Relaxed structures: La4N2S3

A uniaxial stress strained La4N2S3 along [010]. Positive strain is tensile. The atoms and the rest of the lattice relaxed, so that the only stress is the imposed one.

La4N2S3 (C2/c), relaxed in r2SCAN:
{"group": "C2/c", "cell": {"a": 13.0, "b": 10.129, "c": 6.499, "beta": 90.68}, "sites": [["La", "8f", 0.1226, 0.1773, 0.4673], ["La", "8f", 0.1608, 0.4183, 0.9333], ["N", "8f", 0.2038, 0.3739, 0.5874], ["S", "4e", 0, 0.4021, 0.25], ["S", "8f", 0.1177, 0.1302, 0.9723]]}

La4N2S3 (C2/c), -3% uniaxial strain along [010], relaxed in r2SCAN:
{"group": "C2/c", "cell": {"a": 13.075, "b": 9.826, "c": 6.642, "beta": 90.88}, "sites": [["La", "8f", 0.1232, 0.1762, 0.4589], ["La", "8f", 0.159, 0.4175, 0.9304], ["N", "8f", 0.203, 0.3741, 0.5906], ["S", "4e", 0, 0.4048, 0.25], ["S", "8f", 0.1174, 0.1283, 0.9868]]}

La4N2S3 (C2/c), -3% uniaxial strain along [010], relaxed in PBEsol:
{"group": "C2/c", "cell": {"a": 12.903, "b": 9.703, "c": 6.552, "beta": 91.14}, "sites": [["La", "8f", 0.1221, 0.1757, 0.4576], ["La", "8f", 0.1587, 0.4167, 0.9322], ["N", "8f", 0.2029, 0.3739, 0.5911], ["S", "4e", 0, 0.4045, 0.25], ["S", "8f", 0.1171, 0.1275, 0.9911]]}

La4N2S3 (C2/c), -1.5% uniaxial strain along [010], relaxed in r2SCAN:
{"group": "C2/c", "cell": {"a": 13.037, "b": 9.977, "c": 6.556, "beta": 90.81}, "sites": [["La", "8f", 0.1228, 0.1766, 0.4642], ["La", "8f", 0.16, 0.4179, 0.9323], ["N", "8f", 0.2035, 0.374, 0.589], ["S", "4e", 0, 0.4031, 0.25], ["S", "8f", 0.1175, 0.1292, 0.977]]}

La4N2S3 (C2/c), -1.5% uniaxial strain along [010], relaxed in PBEsol:
{"group": "C2/c", "cell": {"a": 12.879, "b": 9.853, "c": 6.45, "beta": 91.18}, "sites": [["La", "8f", 0.1217, 0.176, 0.4632], ["La", "8f", 0.1598, 0.417, 0.9346], ["N", "8f", 0.2035, 0.3737, 0.5895], ["S", "4e", 0, 0.4028, 0.25], ["S", "8f", 0.117, 0.1284, 0.9797]]}

La4N2S3 (C2/c), +1.5% uniaxial strain along [010], relaxed in r2SCAN:
{"group": "C2/c", "cell": {"a": 12.965, "b": 10.281, "c": 6.452, "beta": 90.53}, "sites": [["La", "8f", 0.1224, 0.1784, 0.4696], ["La", "8f", 0.1616, 0.4189, 0.934], ["N", "8f", 0.2041, 0.3739, 0.5858], ["S", "4e", 0, 0.4017, 0.25], ["S", "8f", 0.1179, 0.1315, 0.9696]]}

La4N2S3 (C2/c), +1.5% uniaxial strain along [010], relaxed in PBEsol:
{"group": "C2/c", "cell": {"a": 12.82, "b": 10.153, "c": 6.336, "beta": 91.01}, "sites": [["La", "8f", 0.1214, 0.1775, 0.4687], ["La", "8f", 0.1613, 0.4179, 0.9367], ["N", "8f", 0.204, 0.3736, 0.5859], ["S", "4e", 0, 0.4011, 0.25], ["S", "8f", 0.1173, 0.1306, 0.9716]]}

La4N2S3 (C2/c), +3% uniaxial strain along [010], relaxed in r2SCAN:
{"group": "C2/c", "cell": {"a": 12.932, "b": 10.433, "c": 6.41, "beta": 90.37}, "sites": [["La", "8f", 0.1222, 0.1799, 0.4714], ["La", "8f", 0.1625, 0.4195, 0.9345], ["N", "8f", 0.2046, 0.3739, 0.5844], ["S", "4e", 0, 0.4017, 0.25], ["S", "8f", 0.1179, 0.1332, 0.9681]]}

La4N2S3 (C2/c), +3% uniaxial strain along [010], relaxed in PBEsol:
{"group": "C2/c", "cell": {"a": 12.793, "b": 10.303, "c": 6.294, "beta": 90.88}, "sites": [["La", "8f", 0.1213, 0.1789, 0.4702], ["La", "8f", 0.1622, 0.4185, 0.9373], ["N", "8f", 0.2043, 0.3736, 0.5843], ["S", "4e", 0, 0.401, 0.25], ["S", "8f", 0.1174, 0.1322, 0.9703]]}

La4N2S3 (C2/c), +3% uniaxial strain along [010], other dimensions held, relaxed in r2SCAN:
{"group": "C2/c", "cell": {"a": 13.0, "b": 10.433, "c": 6.499, "beta": 90.67}, "sites": [["La", "8f", 0.123, 0.1801, 0.4698], ["La", "8f", 0.1622, 0.4197, 0.9326], ["N", "8f", 0.2046, 0.374, 0.5853], ["S", "4e", 0, 0.402, 0.25], ["S", "8f", 0.1185, 0.1337, 0.9693]]}

La4N2S3 (C2/c), +3% uniaxial strain along [010], other dimensions held, relaxed in PBEsol:
{"group": "C2/c", "cell": {"a": 12.849, "b": 10.303, "c": 6.387, "beta": 91.12}, "sites": [["La", "8f", 0.122, 0.179, 0.4686], ["La", "8f", 0.1617, 0.4188, 0.9351], ["N", "8f", 0.2042, 0.3737, 0.5853], ["S", "4e", 0, 0.4011, 0.25], ["S", "8f", 0.118, 0.1327, 0.9718]]}
